Crystal record: In2GaB7N10 (P1)

In2GaB7N10 was modelled from InGa4As5 (Cm; itself made from GaAs by substitution) by replacing As by N, then replacing 87.5% of the Ga by B in an ordered pattern.

Method
The geometry is from r2SCAN (VASP, 520 eV cutoff). Single-point runs followed with the hybrid HSE06 (VASP).

Computing times, on virtual CPUs of a shared Intel Xeon server
Method | k-points | One run
r2SCAN (VASP) | 4×3×3 | 6.3 min on 1 CPU
MS0 (VASP) | 4×3×3 | 5.4 min on 1 CPU
PBE0 (VASP) | 2×2×2 | 4.7 min on 4 CPUs
HSE06 (VASP) | 2×2×2 | 4.8 min on 4 CPUs
One run is the wall time to compute the 20-atom cell from scratch, at fixed geometry with those k-points, plus any analysis of its bands, orbitals and charges, which differs between methods.

Structure
The crystal is triclinic, P1 (No. 1), with a = 4.900 Å, b = 5.570 Å, c = 6.337 Å, α = 102.6°, β = 98.3°, γ = 106.4°. Its sites are B (0.991, 0.001, 0.018), (0.000, 0.507, 0.024), (0.571, 0.688, 0.181), (0.223, 0.894, 0.386), (0.236, 0.412, 0.386), (0.391, 0.300, 0.801), (0.385, 0.796, 0.802); Ga (0.591, 0.188, 0.159); N (0.716, 0.892, 0.830), (0.728, 0.385, 0.831), (0.276, 0.044, 0.906), (0.317, 0.565, 0.939), (0.958, 0.781, 0.166), (0.999, 0.291, 0.164), (0.511, 0.927, 0.307), (0.524, 0.487, 0.310), (0.236, 0.197, 0.535), (0.219, 0.685, 0.539); In (0.819, 0.104, 0.603), (0.811, 0.608, 0.613).

Properties
Property | Method and value
Band gap (eV) | r2SCAN gives 2.88, HSE06 gives 3.70
Formation energy (eV/atom) | r2SCAN gives −0.628
Volume per atom (Å³) | r2SCAN gives 7.90

In r2SCAN the gap is indirect; the valence edge is mainly N p.

Stability
At 0 K, the machine-learned potential PET-OMat-S finds no imaginary vibration at the zone centre. Its r2SCAN energy of mixing from InGa4N5 and InB4N5 in the Cm structure is +57 meV/atom.